Orthorhombic TlGeI3 from first principles

The starting structure is that of TlPbI3 (Cmcm), with Pb replaced by Ge.

Structure relaxed by r2SCAN in our DFT code. Also run on that structure: the hybrid HSE06@PBE (GPAW). Relaxed separately: PBE (VASP).

Computing times, on virtual CPUs of a shared Intel Xeon (Granite Rapids) server
Method | k-points | One run
r2SCAN (our DFT code) | 6×6×2 | 2.7 min on 2 CPUs
r2SCAN (VASP) | 6×6×2 | not given
PBE (VASP) | 6×6×2 | not given
TPSS (VASP) | 6×6×2 | not given
HSE06@PBE (GPAW) | 3×3×1 | not given
One run is the wall time to compute the 10-atom cell from scratch, at fixed geometry with those k-points, plus any analysis of its bands, orbitals and charges, which differs between methods.

The HSE06@PBE k-mesh misses a band edge, which was reached by a step of 0.36 eV along the r2SCAN bands. Spin-orbit coupling is left out of the properties listed below, though the crystal holds I and Tl. The formation energy's elemental references include the I2 molecule. In r2SCAN, the valence edge lies off the points of symmetry and was only roughly located, which at times puts the hole mass 10% or more off.

Property | Method and value
Band gap (eV) | r2SCAN gives 1.87, HSE06@PBE gives 2.27, PBE gives 1.69
Formation energy (eV/atom) | r2SCAN gives −0.624, PBE gives −0.569
Volume per atom (Å³) | r2SCAN gives 37.26, PBE gives 38.36
Harmonic-mean hole mass (m_e) | r2SCAN gives 0.44, PBE gives 0.49

In r2SCAN the gap is indirect; the valence edge is mainly I p and Ge s; the conduction edge is mainly Ge p. LDA in our DFT code disagrees on the volume per atom, giving 33.34 Å³.

At 0 K, the machine-learned potential PET-MAD-S 1.6 finds it unstable, with imaginary vibration at the zone centre (down to 45i cm⁻¹).

data_TlGeI3
_symmetry_space_group_name_H-M 'Cmcm'
_symmetry_Int_Tables_number 63
_cell_length_a 4.401
_cell_length_b 14.816
_cell_length_c 11.427
_cell_angle_alpha 90
_cell_angle_beta 90
_cell_angle_gamma 90
loop_
_atom_site_label
_atom_site_fract_x
_atom_site_fract_y
_atom_site_fract_z
Ge1 0 0 0
I1 0 0.0628 0.25
I2 0 0.3649 0.049
Tl1 0 0.7434 0.25

Tl has 8 I at 3.46 to 3.77 Å; Ge has 6 I at 3.00 to 3.03 Å.